Relaxed structures: WIr7

One point defect at a time was put into WIr7: W vacancy; Ir vacancy (next to 12 Ir); Ir vacancy (next to 10 Ir and 2 W). The perfect cell has 32 atoms. Its lattice was held, and the atoms relaxed.

A neutral W vacancy in WIr7 (Fm-3m), 32-atom cell, relaxed in r2SCAN (VASP):
{"group": "Pm-3m", "cell": {"a": 7.728}, "sites": [["Ir", "1b", 0.5, 0.5, 0.5], ["Ir", "3d", 0, 0, 0.5], ["Ir", "12i", 0, 0.2512, 0.2512], ["Ir", "12j", 0.2504, 0.2504, 0.5], ["W", "3c", 0, 0.5, 0.5]]}

A neutral W vacancy in WIr7 (Fm-3m), 32-atom cell, relaxed in PBEsol (VASP):
{"group": "Pm-3m", "cell": {"a": 7.691}, "sites": [["Ir", "1b", 0.5, 0.5, 0.5], ["Ir", "3d", 0, 0, 0.5], ["Ir", "12i", 0, 0.2506, 0.2506], ["Ir", "12j", 0.2504, 0.2504, 0.5], ["W", "3c", 0, 0.5, 0.5]]}

A neutral Ir vacancy (next to 12 Ir) in WIr7 (Fm-3m), 32-atom cell, relaxed in r2SCAN (VASP):
{"group": "Pm-3m", "cell": {"a": 7.728}, "sites": [["Ir", "3d", 0, 0, 0.5], ["Ir", "12i", 0, 0.2504, 0.2504], ["Ir", "12j", 0.2502, 0.2502, 0.5], ["W", "1a", 0, 0, 0], ["W", "3c", 0, 0.5, 0.5]]}

A neutral Ir vacancy (next to 12 Ir) in WIr7 (Fm-3m), 32-atom cell, relaxed in PBEsol (VASP):
{"group": "Pm-3m", "cell": {"a": 7.691}, "sites": [["Ir", "3d", 0, 0, 0.5], ["Ir", "12i", 0, 0.2503, 0.2503], ["Ir", "12j", 0.2504, 0.2504, 0.5], ["W", "1a", 0, 0, 0], ["W", "3c", 0, 0.5, 0.5]]}

A neutral Ir vacancy (next to 10 Ir and 2 W) in WIr7 (Fm-3m), 32-atom cell, relaxed in r2SCAN (VASP):
{"group": "Cmmm", "cell": {"a": 10.93, "b": 10.93, "c": 7.728}, "sites": [["Ir", "2a", 0, 0, 0], ["Ir", "2c", 0, 0.5, 0.5], ["Ir", "2d", 0, 0, 0.5], ["Ir", "4e", 0.25, 0.25, 0], ["Ir", "4f", 0.25, 0.25, 0.5], ["Ir", "4g", 0.2471, 0.5, 0], ["Ir", "4j", 0, 0.2503, 0.5], ["Ir", "16r", 0.1232, 0.3742, 0.2484], ["Ir", "16r", 0.126, 0.1237, 0.2507], ["W", "4h", 0.2485, 0, 0.5], ["W", "4i", 0, 0.2572, 0]]}

A neutral Ir vacancy (next to 10 Ir and 2 W) in WIr7 (Fm-3m), 32-atom cell, relaxed in PBEsol (VASP):
{"group": "Cmmm", "cell": {"a": 10.877, "b": 10.877, "c": 7.691}, "sites": [["Ir", "2a", 0, 0, 0], ["Ir", "2c", 0, 0.5, 0.5], ["Ir", "2d", 0, 0, 0.5], ["Ir", "4e", 0.25, 0.25, 0], ["Ir", "4f", 0.25, 0.25, 0.5], ["Ir", "4g", 0.2471, 0.5, 0], ["Ir", "4j", 0, 0.2502, 0.5], ["Ir", "16r", 0.1234, 0.3744, 0.2487], ["Ir", "16r", 0.1258, 0.1239, 0.2505], ["W", "4h", 0.2488, 0, 0.5], ["W", "4i", 0, 0.2565, 0]]}
